Relaxed structures: YHfCo11

Shear strain was applied to YHfCo11 between [001] and [010]. The strain is the decrease of the right angle between them, in hundredths of a radian. Indices refer to the conventional cell of the ordered crystal (Imm2). On the tetragonal axes of the simpler crystal in which Co and Hf aren't told apart, [001] is of the type <100> and [010] is of the type <100>. Only the atoms relaxed in the strained cells.

YHfCo11 (Imm2), +1.12% shear strain between [001] and [010], spin-polarized, relaxed in PBEsol:
{"group": "Cm", "cell": {"a": 11.655, "b": 4.637, "c": 8.259, "beta": 134.48}, "sites": [["Co", "2a", 0, 0.5, 0.7835], ["Co", "2a", 0.0003, 0.5, 0.2275], ["Co", "2a", 0.1432, 0.5, 0.6406], ["Co", "2a", 0.2123, 0.5, 0.2116], ["Co", "2a", 0.2886, 0, 0.7874], ["Co", "2a", 0.3573, 0, 0.3546], ["Co", "2a", 0.4985, 0.5, 0.3397], ["Co", "4b", 0.244, 0.2461, 0.4983], ["Co", "4b", 0.2556, 0.2533, 0.0096], ["Hf", "2a", 0.0001, 0, 0.6297], ["Y", "2a", 0.0005, 0, 0.0094]]}

YHfCo11 (Imm2), +2.25% shear strain between [001] and [010], spin-polarized, relaxed in PBEsol:
{"group": "Cm", "cell": {"a": 11.588, "b": 4.637, "c": 8.26, "beta": 134.16}, "sites": [["Co", "2a", 0.0001, 0.5, 0.7835], ["Co", "2a", 0.0007, 0.5, 0.2279], ["Co", "2a", 0.1435, 0.5, 0.6411], ["Co", "2a", 0.2127, 0.5, 0.2123], ["Co", "2a", 0.2891, 0, 0.7877], ["Co", "2a", 0.3575, 0, 0.3549], ["Co", "2a", 0.497, 0.5, 0.3381], ["Co", "4b", 0.2438, 0.2458, 0.4983], ["Co", "4b", 0.2554, 0.2531, 0.0093], ["Hf", "2a", 0.0002, 0, 0.6297], ["Y", "2a", 0.0011, 0, 0.0099]]}

YHfCo11 (Imm2), +3.38% shear strain between [001] and [010], spin-polarized, relaxed in PBEsol:
{"group": "Cm", "cell": {"a": 11.522, "b": 4.637, "c": 8.261, "beta": 133.83}, "sites": [["Co", "2a", 0.0001, 0.5, 0.7834], ["Co", "2a", 0.001, 0.5, 0.2283], ["Co", "2a", 0.1438, 0.5, 0.6416], ["Co", "2a", 0.2129, 0.5, 0.2129], ["Co", "2a", 0.2897, 0, 0.7881], ["Co", "2a", 0.3577, 0, 0.3551], ["Co", "2a", 0.4955, 0.5, 0.3364], ["Co", "4b", 0.2436, 0.2455, 0.4982], ["Co", "4b", 0.2551, 0.2528, 0.0089], ["Hf", "2a", 0.0002, 0, 0.6295], ["Y", "2a", 0.0016, 0, 0.0103]]}
